Relaxed structures: Pb7S4Se3

A uniaxial stress strained Pb7S4Se3 along [0001]. Positive strain is tensile. Indices refer to the conventional cell of the ordered crystal (R-3m). On the cubic axes of the simpler crystal in which S and Se aren't told apart, [0001] is of the type <111>. The atoms and the rest of the lattice relaxed, so that the only stress is the imposed one.

Pb7S4Se3 (R-3m), +0.75% uniaxial strain along [0001], relaxed in PBE (VASP):
{"group": "R-3m", "cell": {"a": 4.3, "c": 74.487}, "sites": [["Pb", "3a", 0, 0, 0], ["Pb", "6c", 0, 0, 0.1418], ["Pb", "6c", 0, 0, 0.2837], ["Pb", "6c", 0, 0, 0.4291], ["S", "6c", 0, 0, 0.0726], ["S", "6c", 0, 0, 0.2145], ["Se", "3b", 0, 0, 0.5], ["Se", "6c", 0, 0, 0.3581]]}

Pb7S4Se3 (R-3m), +1.5% uniaxial strain along [0001], relaxed in PBE (VASP):
{"group": "R-3m", "cell": {"a": 4.29, "c": 75.042}, "sites": [["Pb", "3a", 0, 0, 0], ["Pb", "6c", 0, 0, 0.1418], ["Pb", "6c", 0, 0, 0.2837], ["Pb", "6c", 0, 0, 0.429], ["S", "6c", 0, 0, 0.0726], ["S", "6c", 0, 0, 0.2145], ["Se", "3b", 0, 0, 0.5], ["Se", "6c", 0, 0, 0.3581]]}

Pb7S4Se3 (R-3m), +2.25% uniaxial strain along [0001], relaxed in PBE (VASP):
{"group": "R-3m", "cell": {"a": 4.279, "c": 75.596}, "sites": [["Pb", "3a", 0, 0, 0], ["Pb", "6c", 0, 0, 0.1418], ["Pb", "6c", 0, 0, 0.2837], ["Pb", "6c", 0, 0, 0.429], ["S", "6c", 0, 0, 0.0726], ["S", "6c", 0, 0, 0.2145], ["Se", "3b", 0, 0, 0.5], ["Se", "6c", 0, 0, 0.3581]]}

Pb7S4Se3 (R-3m), +2.25% uniaxial strain along [0001], other dimensions held, relaxed in PBE (VASP):
{"group": "R-3m", "cell": {"a": 4.311, "c": 75.596}, "sites": [["Pb", "3a", 0, 0, 0], ["Pb", "6c", 0, 0, 0.1418], ["Pb", "6c", 0, 0, 0.2837], ["Pb", "6c", 0, 0, 0.4291], ["S", "6c", 0, 0, 0.0726], ["S", "6c", 0, 0, 0.2145], ["Se", "3b", 0, 0, 0.5], ["Se", "6c", 0, 0, 0.3581]]}
